Relaxed structures: SrCaAl2O6

A uniaxial stress strained SrCaAl2O6 along [001]. Positive strain is tensile. The atoms and the rest of the lattice relaxed, so that the only stress is the imposed one.

SrCaAl2O6 (P4/mmm), -1.5% uniaxial strain along [001], relaxed in PBE (VASP):
{"group": "P4/mmm", "cell": {"a": 5.391, "c": 3.733}, "sites": [["Al", "2e", 0, 0.5, 0.5], ["Ca", "1a", 0, 0, 0], ["O", "2f", 0, 0.5, 0], ["O", "4k", 0.2462, 0.2462, 0.5], ["Sr", "1c", 0.5, 0.5, 0]]}

SrCaAl2O6 (P4/mmm), -0.75% uniaxial strain along [001], relaxed in PBE (VASP):
{"group": "P4/mmm", "cell": {"a": 5.38, "c": 3.761}, "sites": [["Al", "2e", 0, 0.5, 0.5], ["Ca", "1a", 0, 0, 0], ["O", "2f", 0, 0.5, 0], ["O", "4k", 0.2463, 0.2463, 0.5], ["Sr", "1c", 0.5, 0.5, 0]]}

SrCaAl2O6 (P4/mmm), +0.75% uniaxial strain along [001], relaxed in PBE (VASP):
{"group": "P4/mmm", "cell": {"a": 5.36, "c": 3.818}, "sites": [["Al", "2e", 0, 0.5, 0.5], ["Ca", "1a", 0, 0, 0], ["O", "2f", 0, 0.5, 0], ["O", "4k", 0.2465, 0.2465, 0.5], ["Sr", "1c", 0.5, 0.5, 0]]}

SrCaAl2O6 (P4/mmm), +1.5% uniaxial strain along [001], relaxed in PBE (VASP):
{"group": "P4/mmm", "cell": {"a": 5.349, "c": 3.847}, "sites": [["Al", "2e", 0, 0.5, 0.5], ["Ca", "1a", 0, 0, 0], ["O", "2f", 0, 0.5, 0], ["O", "4k", 0.2466, 0.2466, 0.5], ["Sr", "1c", 0.5, 0.5, 0]]}

SrCaAl2O6 (P4/mmm), +1.5% uniaxial strain along [001], other dimensions held, relaxed in PBE (VASP):
{"group": "P4/mmm", "cell": {"a": 5.37, "c": 3.847}, "sites": [["Al", "2e", 0, 0.5, 0.5], ["Ca", "1a", 0, 0, 0], ["O", "2f", 0, 0.5, 0], ["O", "4k", 0.2466, 0.2466, 0.5], ["Sr", "1c", 0.5, 0.5, 0]]}
